Relaxed structures: RbHS

One point defect at a time was put into RbHS: Rb vacancy; H interstitial; S interstitial. The perfect cell has 24 atoms. Its lattice was held, and the atoms relaxed.

RbHS (Cmcm), relaxed in r2SCAN (VASP):
{"group": "Cmcm", "cell": {"a": 4.959, "b": 7.205, "c": 8.716}, "sites": [["H", "4c", 0, 0.4508, 0.75], ["Rb", "4a", 0, 0, 0], ["S", "4c", 0, 0.3626, 0.25]]}

RbHS (Cmcm), relaxed in PBEsol (Quantum ESPRESSO):
{"group": "Cmcm", "cell": {"a": 4.88, "b": 7.039, "c": 8.663}, "sites": [["H", "4c", 0, 0.4425, 0.75], ["Rb", "4a", 0, 0, 0], ["S", "4c", 0, 0.3638, 0.25]]}

A neutral Rb vacancy in RbHS (Cmcm), 24-atom cell, spin-polarized, relaxed in r2SCAN (VASP):
{"group": "C2/m", "cell": {"a": 14.411, "b": 9.918, "c": 8.716, "beta": 90.0}, "sites": [["H", "4i", 0.2183, 0.5, 0.7289], ["H", "4i", 0.2248, 0, 0.7562], ["H", "8j", 0.0058, 0.1943, 0.2023], ["Rb", "2b", 0, 0.5, 0], ["Rb", "2c", 0, 0, 0.5], ["Rb", "2d", 0, 0.5, 0.5], ["Rb", "4e", 0.25, 0.25, 0], ["Rb", "4f", 0.25, 0.25, 0.5], ["S", "4i", 0.182, 0.5, 0.2536], ["S", "4i", 0.1889, 0, 0.2545], ["S", "8j", 0.0704, 0.2573, 0.7453]]}

A neutral Rb vacancy in RbHS (Cmcm), 24-atom cell, spin-polarized, relaxed in PBEsol (Quantum ESPRESSO):
{"group": "C2/m", "cell": {"a": 14.078, "b": 9.76, "c": 8.663, "beta": 90.0}, "sites": [["H", "4i", 0.2151, 0.5, 0.7297], ["H", "4i", 0.2193, 0, 0.7572], ["H", "8j", 0.0124, 0.1988, 0.21], ["Rb", "2b", 0, 0.5, 0], ["Rb", "2c", 0, 0, 0.5], ["Rb", "2d", 0, 0.5, 0.5], ["Rb", "4e", 0.25, 0.25, 0], ["Rb", "4f", 0.25, 0.25, 0.5], ["S", "4i", 0.184, 0.5, 0.2531], ["S", "4i", 0.1887, 0, 0.2533], ["S", "8j", 0.0705, 0.258, 0.7444]]}

A neutral H interstitial in RbHS (Cmcm), 24-atom cell, spin-polarized, relaxed in r2SCAN (VASP):
25
Lattice="0 7.2055 4.9592 0 -7.2055 4.9592 8.7161 0 0" pbc="T T T"
Rb 4.399 0.064 0.064
Rb 8.675 0.064 0.064
H 6.537 -1.385 1.855
H 6.537 -0.757 2.307
S 2.179 -0.978 2.49
H 2.179 0.368 2.49
S 6.537 1.333 2.602
S 6.537 4.496 4.749
H 2.179 -3.217 4.825
S 2.179 -4.563 4.862
S 6.537 -2.598 4.885
Rb 4.371 0.071 4.946
Rb 8.703 0.071 4.946
S 2.179 2.677 4.898
H 6.537 3.158 4.893
H 2.179 4.021 4.966
H 6.537 -3.86 5.357
H 6.537 -0.353 7.243
Rb 0.097 -3.449 7.342
Rb 4.261 -3.449 7.342
Rb 4.38 3.592 7.378
Rb 8.694 3.592 7.378
S 2.179 -0.825 7.485
H 2.179 0.52 7.462
S 6.537 0.971 7.486

A neutral H interstitial in RbHS (Cmcm), 24-atom cell, spin-polarized, relaxed in PBEsol (Quantum ESPRESSO):
25
Lattice="0 7.0388 4.8799 0 -7.0388 4.8799 8.6626 0 0" pbc="T T T"
H 6.497 -1.387 1.632
H 6.497 -0.577 2.037
S 2.166 -0.933 2.383
H 2.166 0.431 2.396
S 6.497 1.133 2.391
Rb 0.021 -3.496 2.491
Rb 4.311 -3.496 2.491
Rb 4.346 0.084 4.788
Rb 8.648 0.084 4.788
S 6.497 4.356 4.812
Rb 4.362 -6.991 4.874
Rb 8.632 -6.991 4.874
S 2.166 -4.461 4.88
H 2.166 -3.096 4.873
S 6.497 -2.528 4.887
S 2.166 2.631 4.911
H 2.166 3.994 4.891
H 6.497 3.093 5.34
H 6.497 -3.814 5.36
H 6.497 -0.297 6.837
Rb 0.051 -3.464 7.3
Rb 4.281 -3.464 7.3
S 2.166 -0.872 7.277
H 2.166 0.491 7.289
S 6.497 0.991 7.29

A neutral S interstitial in RbHS (Cmcm), 24-atom cell, relaxed in r2SCAN (VASP):
25
Lattice="0 7.2055 4.9592 0 -7.2055 4.9592 8.7161 0 0" pbc="T T T"
S 2.269 0.604 2.038
H 6.627 -0.5 2.446
S 6.627 0.844 2.394
S 2.269 -1.356 2.703
H 2.269 1.358 3.209
H 2.269 -3.109 4.436
H 2.269 3.786 4.654
S 2.269 -4.408 4.803
H 6.627 3.095 4.787
S 6.627 4.439 4.831
H 6.627 -4.083 4.917
S 6.627 -2.738 4.915
Rb 0.079 -0.142 4.888
Rb 4.459 -0.142 4.888
S 2.269 2.506 5.067
Rb 0.095 -3.744 7.32
Rb 4.443 -3.744 7.32
H 6.627 -0.535 7.323
S 6.627 0.81 7.338
S 2.269 -1.071 7.402
Rb 4.542 3.443 7.362
Rb 8.712 3.443 7.362
H 2.269 0.249 7.662
Rb 0.014 -0.144 9.791
Rb 4.523 -0.144 9.791

A neutral S interstitial in RbHS (Cmcm), 24-atom cell, relaxed in PBEsol (Quantum ESPRESSO):
25
Lattice="0 7.0388 4.8799 0 -7.0388 4.8799 8.6626 0 0" pbc="T T T"
S 2.255 0.606 2.001
S 6.586 0.813 2.402
H 6.586 -0.534 2.621
S 2.255 -1.333 2.782
H 2.255 1.436 3.181
H 2.255 -3.038 4.332
H 2.255 3.79 4.376
H 6.586 2.929 4.518
S 2.255 -4.365 4.696
H 6.586 -4.005 4.669
S 6.586 4.28 4.706
S 6.586 -2.646 4.776
Rb 4.511 6.852 4.807
Rb 8.661 6.852 4.807
Rb 0.085 -0.09 4.855
Rb 4.425 -0.09 4.855
S 2.255 2.528 4.9
Rb 0.076 -3.655 7.132
Rb 4.434 -3.655 7.132
Rb 0.009 3.366 7.21
Rb 4.501 3.366 7.21
S 2.255 -1.048 7.335
H 6.586 -0.58 7.345
S 6.586 0.783 7.283
H 2.255 0.262 7.719
